Ba2Pb2Hf2ZrTiO12 (Fmmm)

This crystal was built from Ba2HfZrO6 (P4/mmm; itself made from BaZrO3 by substitution) by replacing 50% of the Ba by Sr in an ordered pattern, then replacing Sr by Pb, then replacing 50% of the Zr by Ti in an ordered pattern.

The geometry is from PBEsol (VASP, 520 eV cutoff) under symmetry constraints. Single-point runs followed with the hybrid HSEsol (VASP).

Computing times, on virtual CPUs of a shared server
Method | k-points | One run
PBEsol (VASP) | 4×4×4 | 2.7 min on 4 CPUs
r2SCAN (VASP) | 4×4×4 | 4.9 min on 4 CPUs
HSEsol (VASP) | 2×2×2 | 12 min on 6 CPUs
One run is the wall time to compute the 20-atom cell from scratch, at fixed geometry with those k-points, plus any analysis of its bands, orbitals and charges, which differs between methods.

A machine-learned potential finds that this structure, once disturbed, distorts and gains at least 21 meV per atom. Spin-orbit coupling is left out of the properties listed below, though the crystal holds Pb.

The crystal is orthorhombic (Fmmm). Its primitive cell in fractional coordinates:
a, b, c = 7.091, 7.091, 7.099 Å; α, β, γ = 70.54°, 70.54°, 109.44°
O 0.7491 0.5063 0.2446
O 0.2505 0.9988 0.2507
O 0.5012 0.2495 0.7493
O 0.9937 0.7509 0.7554
O 0 0.5 0.5
O 0.5 0 0.5
O 0.7509 0.9937 0.7554
O 0.2495 0.5012 0.7493
O 0.9988 0.2505 0.2507
O 0.5063 0.7491 0.2446
O 0.9917 0.9917 0
O 0.5083 0.5083 0
Ti 0.75 0.75 0
Zr 0.25 0.25 0
Pb 0.25 0.25 0.5
Pb 0.75 0.75 0.5
Ba 0.75 0.25 0
Ba 0.25 0.75 0
Hf 0.75 0.25 0.5
Hf 0.25 0.75 0.5

At 0 K, the machine-learned potential SevenNet-l3i5+D3(BJ) finds it unstable, with imaginary vibration at the zone centre (down to 106i cm⁻¹).

Property | PBEsol | HSEsol
Band gap (eV) | 2.76 | 4.04
Volume per atom (Å³) | 13.75 | n/a
Harmonic-mean electron mass (m_e) | 0.779 | n/a
Harmonic-mean hole mass (m_e) | 0.55 | n/a

In PBEsol the gap is indirect; the valence edge is mainly O p and Pb s; the conduction edge is mainly Ti d.